Relaxed structures: Cu2C3S3

The amount of Si in Cu2C3S3 was varied, by putting it in place of one C atom (site 3 of 3) in cells of 32 and 16 atoms. In each cell the atoms and the lattice relaxed.

Cu2C3S3 (P-1), relaxed in HISS:
{"group": "P-1", "cell": {"a": 4.023, "b": 8.147, "c": 8.289, "alpha": 64.17, "beta": 83.37, "gamma": 82.34}, "sites": [["C", "2i", 0.3098, 0.5937, 0.0895], ["C", "2i", 0.3798, 0.6817, 0.9055], ["C", "2i", 0.4338, 0.4127, 0.1839], ["Cu", "1a", 0, 0, 0], ["Cu", "1f", 0.5, 0, 0.5], ["Cu", "2i", 0.1871, 0.6525, 0.4709], ["S", "2i", 0.0445, 0.7097, 0.1941], ["S", "2i", 0.2347, 0.9107, 0.789], ["S", "2i", 0.3652, 0.3032, 0.4177]]}

Si substituting for C (site 3 of 3) in Cu2C3S3 (P-1), 8.33% Si, relaxed in r2SCAN:
32
Lattice="8.0448 -0.367 0.112 -0.4012 -7.9403 0.0463 3.1191 -3.6126 -7.4658" pbc="T T T"
Cu 7.017 -3.885 -7.308
C 4.389 -6.299 -6.847
C 9.436 -9.03 -6.712
C 8.303 -6.877 -6.663
C 5.748 -8.806 -6.635
S 3.447 -5.064 -6.145
C 8.818 -7.994 -6.003
S 10.032 -10.449 -5.878
S 7.304 -5.709 -5.782
S 6.138 -10.217 -5.727
Si 5.414 -7.28 -5.734
S 8.726 -8.139 -4.248
Cu 4.103 -4.688 -4.026
S 4.523 -7.653 -3.896
Cu 9.645 -2.344 -3.759
Cu 7.974 -5.254 -3.583
Cu 5.196 -9.866 -3.533
Cu 6.697 -7.494 -3.443
Cu 2.209 -6.431 -3.44
S 2.043 -4.124 -3.074
S 6.031 -4.073 -3.066
S 0.715 -1.619 -1.783
S 7.382 -6.51 -1.508
S 2.951 -6.643 -1.365
S 4.765 -1.703 -1.416
C 5.908 -4.188 -1.303
C 2.003 -4.04 -1.3
C 1.382 -2.879 -0.751
C 6.427 -5.31 -0.645
C 2.495 -5.169 -0.55
C 5.307 -3.139 -0.589
Cu 7.722 -8.208 -0.097

Si substituting for C (site 3 of 3) in Cu2C3S3 (P-1), 8.33% Si, relaxed in PBEsol:
32
Lattice="7.8751 -0.3633 0.1033 -0.3956 -7.9184 0.0567 3.06 -3.5918 -7.4166" pbc="T T T"
Cu 6.885 -3.857 -7.251
C 4.291 -6.263 -6.79
C 9.229 -9.007 -6.666
C 5.641 -8.773 -6.569
C 8.14 -6.828 -6.612
S 3.347 -5.029 -6.1
C 8.625 -7.961 -5.953
S 9.794 -10.438 -5.845
S 6.016 -10.182 -5.664
Si 5.311 -7.241 -5.663
S 7.17 -5.641 -5.735
S 8.522 -8.111 -4.203
Cu 4.036 -4.64 -4.015
S 4.325 -7.673 -3.868
Cu 9.441 -2.338 -3.748
Cu 7.832 -5.285 -3.557
Cu 5.072 -9.842 -3.512
Cu 6.489 -7.46 -3.421
Cu 2.22 -6.414 -3.438
S 2.017 -4.105 -3.058
S 5.94 -4.048 -3.059
S 0.699 -1.603 -1.778
S 7.239 -6.499 -1.515
S 4.696 -1.667 -1.41
S 2.911 -6.625 -1.346
C 5.795 -4.167 -1.304
C 1.974 -4.025 -1.289
C 1.356 -2.862 -0.744
C 6.291 -5.3 -0.649
C 5.208 -3.11 -0.588
C 2.454 -5.152 -0.537
Cu 7.54 -8.194 -0.115

Si substituting for C (site 3 of 3) in Cu2C3S3 (P-1), 16.7% Si, relaxed in r2SCAN:
16
Lattice="3.8877 0.2695 -0.4551 1.3257 8.6191 -0.321 0.3204 3.6363 7.3016" pbc="T T T"
C 3.412 3.235 0.322
C 1.943 5.696 0.26
S 4.886 7.268 0.427
S 3.902 1.757 1.09
Si 2.712 4.519 1.354
Cu 1.198 7.293 3.092
Cu 2.566 10.285 3.112
S 1.969 3.991 3.231
Cu 3.86 5.326 3.266
S 3.207 8.166 3.767
S 2.067 10.672 5.249
C 3.196 8.163 5.554
S 0.705 5.508 5.796
C 3.75 7.035 6.238
C 2.554 9.265 6.188
Cu 0.559 3.706 7.137

Si substituting for C (site 3 of 3) in Cu2C3S3 (P-1), 16.7% Si, relaxed in PBEsol:
16
Lattice="3.7658 0.2834 -0.4271 1.3179 8.6032 -0.2852 0.3728 3.6509 7.2838" pbc="T T T"
C 1.877 5.698 0.286
C 3.355 3.245 0.358
S 4.722 7.292 0.493
S 3.799 1.757 1.118
Si 2.675 4.549 1.396
Cu 1.313 7.206 3.109
Cu 2.554 10.278 3.142
S 1.895 3.966 3.26
Cu 3.717 5.405 3.317
S 3.215 8.187 3.785
S 2.025 10.673 5.261
C 3.174 8.175 5.565
S 0.774 5.504 5.778
C 2.529 9.276 6.195
C 3.723 7.051 6.253
Cu 0.608 3.721 7.111
